Crystal record: V4InC3 (P63/mmc)

The starting structure is that of Nb4AlC3 (P6_3/mmc), with Al replaced by In and Nb replaced by V.

How was it computed?
Quantum ESPRESSO relaxed the cell in PBE, with GBRV 1.5 ultrasoft PBE pseudopotentials, cutoffs of 50 Ry for the orbitals and 400 Ry for the density, and Gaussian smearing of 0.1 eV. A copy was also relaxed with the machine-learned potential PET-OMAD-S.

Computing times, on virtual CPUs of a shared server
Method | k-points | One run
PBE (Quantum ESPRESSO) | 12×12×1 | 90 s on 8 CPUs
TPSS (VASP) | 12×12×1 | not given
PET-OMAD-S | n/a | under 1 s on 1 CPU
One run is the wall time to compute the 16-atom cell from scratch, at fixed geometry with those k-points, plus any analysis of its bands, orbitals and charges, which differs between methods.

The density of states is a broadened average over interpolated bands, and can be 20% or more from the value at the Fermi level itself. The formation energy's elemental references include diamond-cubic C.

Where are the atoms?
{"space_group": "P63/mmc (No. 194)", "abc_angstrom": [2.961, 2.961, 23.416], "angles": [90, 90, 120], "sites": [["C", "4f", 0.6667, 0.3333, 0.1042], ["C", "2a", 0, 0, 0], ["V", "4e", 0, 0, 0.1483], ["V", "4f", 0.3333, 0.6667, 0.0524], ["In", "2c", 0.3333, 0.6667, 0.25]]}

What does the calculation predict?
Property | Method and value
Formation energy (eV/atom) | PBE gives −0.486, PET-OMAD-S gives −0.516
Volume per atom (Å³) | PBE gives 11.11, PET-OMAD-S gives 10.79
Bulk modulus (GPa) | PET-OMAD-S gives 200
Density of states within 0.4 eV of E_F (states/eV per atom) | PBE gives 0.47

It has no band gap in PBE, and the states at the Fermi level are mainly V d.

What is known of its stability?
At 0 K, PET-OMAD-S finds no imaginary vibration in a supercell of 64 atoms.